Relaxed structures: SnPTe3

The P and Sn atoms of SnPTe3 were arranged in different patterns on the sites that they share. All patterns used one cell of 20 atoms with 8 of these sites, and the atoms and the lattice relaxed.

SnPTe3 (P21/m), relaxed in PBEsol (VASP):
{"group": "P2_1/m", "cell": {"a": 7.292, "b": 3.966, "c": 10.449, "beta": 105.89}, "sites": [["P", "2e", 0.3838, 0.25, 0.855], ["Sn", "2e", 0.2384, 0.25, 0.5033], ["Te", "2e", 0.0151, 0.75, 0.3161], ["Te", "2e", 0.2712, 0.75, 0.997], ["Te", "2e", 0.4957, 0.25, 0.3023]]}

SnPTe3 (P-1), relaxed in PBEsol (VASP):
{"group": "P-1", "cell": {"a": 8.044, "b": 8.084, "c": 11.226, "alpha": 89.88, "beta": 69.5, "gamma": 60.79}, "sites": [["P", "2i", 0.0086, 0.3611, 0.8657], ["P", "2i", 0.2508, 0.7631, 0.4968], ["Sn", "2i", 0.2594, 0.2361, 0.4987], ["Sn", "2i", 0.4886, 0.6448, 0.1431], ["Te", "2i", 0.167, 0.0278, 0.3419], ["Te", "2i", 0.1956, 0.268, 0.0318], ["Te", "2i", 0.1967, 0.53, 0.3247], ["Te", "2i", 0.2201, 0.7659, 0.9956], ["Te", "2i", 0.2917, 0.9532, 0.6708], ["Te", "2i", 0.3182, 0.4782, 0.6584]]}

SnPTe3 (Pm), Pm order with 67% unlike pairs, relaxed in r2SCAN (VASP):
{"group": "Pm", "cell": {"a": 7.261, "b": 4.063, "c": 10.95, "beta": 103.87}, "sites": [["P", "1a", 0.2103, 0, 0.4976], ["P", "1b", 0.6231, 0.5, 0.1409], ["Sn", "1a", 0.3844, 0, 0.8504], ["Sn", "1b", 0.737, 0.5, 0.4862], ["Te", "1a", 0.5047, 0, 0.3175], ["Te", "1a", 0.7658, 0, 0.026], ["Te", "1a", 0.9874, 0, 0.6537], ["Te", "1b", 0.0442, 0.5, 0.347], ["Te", "1b", 0.276, 0.5, 0.0226], ["Te", "1b", 0.4669, 0.5, 0.6582]]}

SnPTe3 (Pm), Pm order with 67% unlike pairs, relaxed in PBEsol (VASP):
{"group": "Pm", "cell": {"a": 6.956, "b": 4.001, "c": 10.869, "beta": 103.84}, "sites": [["P", "1a", 0.2212, 0, 0.4939], ["P", "1b", 0.6318, 0.5, 0.1538], ["Sn", "1a", 0.39, 0, 0.8609], ["Sn", "1b", 0.7401, 0.5, 0.4843], ["Te", "1a", 0.4872, 0, 0.3088], ["Te", "1a", 0.7868, 0, 0.04], ["Te", "1a", 0.9859, 0, 0.6522], ["Te", "1b", 0.0397, 0.5, 0.3333], ["Te", "1b", 0.2637, 0.5, 0.0245], ["Te", "1b", 0.4535, 0.5, 0.6483]]}

SnPTe3 (Pm), Pm order with 50% unlike pairs, relaxed in r2SCAN (VASP):
{"group": "Pm", "cell": {"a": 7.099, "b": 4.071, "c": 11.114, "beta": 101.58}, "sites": [["P", "1b", 0.6048, 0.5, 0.1131], ["P", "1b", 0.7767, 0.5, 0.4868], ["Sn", "1a", 0.2572, 0, 0.5053], ["Sn", "1a", 0.3343, 0, 0.8372], ["Te", "1a", 0.5616, 0, 0.3496], ["Te", "1a", 0.7343, 0, 0.0024], ["Te", "1a", 0.9526, 0, 0.6583], ["Te", "1b", 0.0256, 0.5, 0.3462], ["Te", "1b", 0.2526, 0.5, 0.0204], ["Te", "1b", 0.5003, 0.5, 0.6806]]}

SnPTe3 (Pm), Pm order with 50% unlike pairs, relaxed in PBEsol (VASP):
{"group": "Pm", "cell": {"a": 7.024, "b": 3.999, "c": 10.494, "beta": 101.38}, "sites": [["P", "1b", 0.621, 0.5, 0.1369], ["P", "1b", 0.7751, 0.5, 0.488], ["Sn", "1a", 0.2499, 0, 0.4946], ["Sn", "1a", 0.3409, 0, 0.8501], ["Te", "1a", 0.5588, 0, 0.3323], ["Te", "1a", 0.7461, 0, 0.0016], ["Te", "1a", 0.9423, 0, 0.657], ["Te", "1b", 0.0136, 0.5, 0.3253], ["Te", "1b", 0.2529, 0.5, 0.0406], ["Te", "1b", 0.4994, 0.5, 0.6736]]}
